BaSr3Ni2O8 (Amm2)

This crystal was modelled from Ba2NiO4 (I4/mmm) by replacing 75% of the Ba by Sr in an ordered pattern.

We optimised the atoms and lattice with plane-wave PBEsol in VASP, keeping the symmetry. We then ran the hybrid HSE06 (VASP) and r2SCAN (VASP) on the result. For comparison we relaxed it with the machine-learned potential PET-OMat-S.

Computing times, on virtual CPUs of a shared Intel Xeon server
Method | k-points | One run
PBEsol (VASP) | 6×5×6 | not given
r2SCAN (VASP) | 6×5×6 | not given
HSE06 (VASP) | 3×3×3 | not given
PET-OMat-S | n/a | under 1 s on 1 CPU
PBEsol+DMFT (w2dynamics) | 8×6×8 | 14 min on 8 CPUs
One run is the wall time to compute the 14-atom cell from scratch, at fixed geometry with those k-points, plus any analysis of its bands, orbitals and charges, which differs between methods. DMFT's k-points and times are for primitive cells, which can have fewer atoms, and one run covers its bands and all the iterations of its loop.

The density of states is a broadened average over interpolated bands, and can be 20% or more from the value at the Fermi level itself. The spins were started parallel, and another order may lie lower.

Orthorhombic, Amm2 (No. 38), with a = 5.406 Å, b = 5.405 Å, c = 12.407 Å
O 8f (0.247, 0.247, 0.4974), 2a (0, 0, 0.8436), 2b (1/2, 0, 0.3498), 2b (1/2, 0, 0.6561), 2a (0, 0, 0.1532)
Ni 2a (0, 0, 0.9992), 2b (1/2, 0, 0.5020)
Sr 2a (0, 0, 0.6397), 2b (1/2, 0, 0.8608), 2a (0, 0, 0.3595)
Ba 2b (1/2, 0, 0.1464)

Property | Method and value
Formation energy (eV/atom) | PBEsol gives −2.022
Spin moment per atom (μB) | PBEsol gives 0.09, HSE06 gives 0.02, r2SCAN gives 0.09
Volume per atom (Å³) | PBEsol gives 12.95, PET-OMat-S gives 13.99
Bulk modulus (GPa) | PET-OMat-S gives 93
Density of states within 0.4 eV of E_F (states/eV per atom) | PBEsol gives 0.93, r2SCAN gives 0.73

It has no band gap in PBEsol, and the states at the Fermi level are mainly O p and Ni d. Dynamical mean-field theory (PBEsol+DMFT in w2dynamics; U = 8.9 eV and J = 0.93 eV on Ni d; a static U of 8 eV on O p) describes the paramagnet at 600 K. Such results depend on U and J, and some true Mott insulators stay metals. The paramagnet is a semimetal, or has a gap too narrow to survive at this temperature. It has no large unscreened d moment.

At 0 K, PET-OMat-S finds no imaginary vibration at the zone centre. Its PBEsol energy of mixing from Ba2NiO4 and Sr2NiO4 in the I4/mmm structure is +8 meV/atom.